Relaxed structures: SnSb2Te4

In SnSb2Te4, one Sb atom in 8 was replaced by Mn or Co. All runs used one cell of 28 atoms, in which the atoms and the lattice relaxed.

Mn substituting for Sb in SnSb2Te4 (R-3m), 1 in 8, spin-polarized, relaxed in r2SCAN+rVV10:
{"group": "R3m", "cell": {"a": 8.59, "c": 41.654}, "sites": [["Mn", "3a", 0, 0, 0.4236], ["Sb", "3a", 0, 0, 0.5749], ["Sb", "9b", 0.002, 0.501, 0.5738], ["Sb", "9b", 0.0033, 0.5017, 0.4271], ["Sn", "3a", 0, 0, 0.0025], ["Sn", "9b", 0.0026, 0.5013, 0.0005], ["Te", "3a", 0, 0, 0.1339], ["Te", "3a", 0, 0, 0.288], ["Te", "3a", 0, 0, 0.7115], ["Te", "3a", 0, 0, 0.8667], ["Te", "9b", 0.014, 0.507, 0.1298], ["Te", "9b", 0.1679, 0.3358, 0.6221], ["Te", "9b", 0.1679, 0.3358, 0.2003], ["Te", "9b", 0.1731, 0.3462, 0.0461]]}

Mn substituting for Sb in SnSb2Te4 (R-3m), 1 in 8, spin-polarized, relaxed in rVV10:
{"group": "R3m", "cell": {"a": 8.793, "c": 41.643}, "sites": [["Mn", "3a", 0, 0, 0.9246], ["Sb", "3a", 0, 0, 0.0734], ["Sb", "9b", 0.0025, 0.5012, 0.0718], ["Sb", "9b", 0.0026, 0.5013, 0.9285], ["Sn", "3a", 0, 0, 0.5033], ["Sn", "9b", 0.0025, 0.5013, 0.5004], ["Te", "3a", 0, 0, 0.2125], ["Te", "3a", 0, 0, 0.3638], ["Te", "3a", 0, 0, 0.6357], ["Te", "3a", 0, 0, 0.7869], ["Te", "9b", 0.021, 0.5105, 0.6313], ["Te", "9b", 0.1682, 0.3364, 0.6983], ["Te", "9b", 0.1688, 0.3375, 0.1217], ["Te", "9b", 0.1752, 0.3505, 0.5481]]}

Co substituting for Sb in SnSb2Te4 (R-3m), 1 in 8, relaxed in r2SCAN+rVV10:
{"group": "R3m", "cell": {"a": 8.573, "c": 41.744}, "sites": [["Co", "3a", 0, 0, 0.4195], ["Sb", "3a", 0, 0, 0.5723], ["Sb", "9b", 0.0003, 0.5002, 0.5751], ["Sb", "9b", 0.1667, 0.3334, 0.7597], ["Sn", "3a", 0, 0, 0.9983], ["Sn", "9b", 0.0027, 0.5014, 0.0021], ["Te", "3a", 0, 0, 0.1324], ["Te", "3a", 0, 0, 0.2886], ["Te", "3a", 0, 0, 0.7117], ["Te", "3a", 0, 0, 0.8674], ["Te", "9b", 0.0008, 0.5004, 0.8679], ["Te", "9b", 0.0505, 0.5252, 0.1253], ["Te", "9b", 0.1681, 0.3361, 0.6234], ["Te", "9b", 0.1836, 0.3671, 0.0497]]}

Co substituting for Sb in SnSb2Te4 (R-3m), 1 in 8, relaxed in rVV10:
{"group": "R3m", "cell": {"a": 8.783, "c": 41.564}, "sites": [["Co", "3a", 0, 0, 0.9224], ["Sb", "3a", 0, 0, 0.0707], ["Sb", "9b", 0.0001, 0.5001, 0.9281], ["Sb", "9b", 0.0009, 0.5005, 0.0727], ["Sn", "3a", 0, 0, 0.4987], ["Sn", "9b", 0.0028, 0.5014, 0.5018], ["Te", "3a", 0, 0, 0.2127], ["Te", "3a", 0, 0, 0.3641], ["Te", "3a", 0, 0, 0.635], ["Te", "3a", 0, 0, 0.7872], ["Te", "9b", 0.0493, 0.5247, 0.628], ["Te", "9b", 0.1671, 0.3343, 0.6984], ["Te", "9b", 0.169, 0.338, 0.1226], ["Te", "9b", 0.1851, 0.3702, 0.5515]]}
